Relaxed structures: ZnSe

The crystal structure of ZnSe was changed from zinc blende to wurtzite, P4/nmm or NiAs type. The composition was held, and the atoms and the lattice relaxed within each structure's symmetry.

ZnSe (F-43m), relaxed in PBE+D3(BJ) (GPAW):
{"group": "F-43m", "cell": {"a": 5.65}, "sites": [["Se", "4d", 0.25, 0.25, 0.75], ["Zn", "4a", 0, 0, 0]]}

ZnSe (P63mc), relaxed in PBE+D3(BJ) (GPAW):
{"group": "P6_3mc", "cell": {"a": 3.987, "c": 6.56}, "sites": [["Se", "2b", "1/3", "2/3", 0.3743], ["Zn", "2b", "1/3", "2/3", 0.0007]]}

ZnSe (P4/nmm), relaxed in PBE+D3(BJ) (GPAW):
{"group": "P4/nmm", "origin": 2, "cell": {"a": 4.064, "c": 5.179}, "sites": [["Se", "2c", 0.25, 0.25, 0.2858], ["Zn", "2a", 0.25, 0.75, 0]]}

ZnSe (P63/mmc), unstable to distortion according to a learned potential, relaxed in PBE+D3(BJ) (GPAW):
{"group": "P6_3/mmc", "cell": {"a": 3.754, "c": 6.09}, "sites": [["Se", "2c", "1/3", "2/3", 0.25], ["Zn", "2a", 0, 0, 0]]}
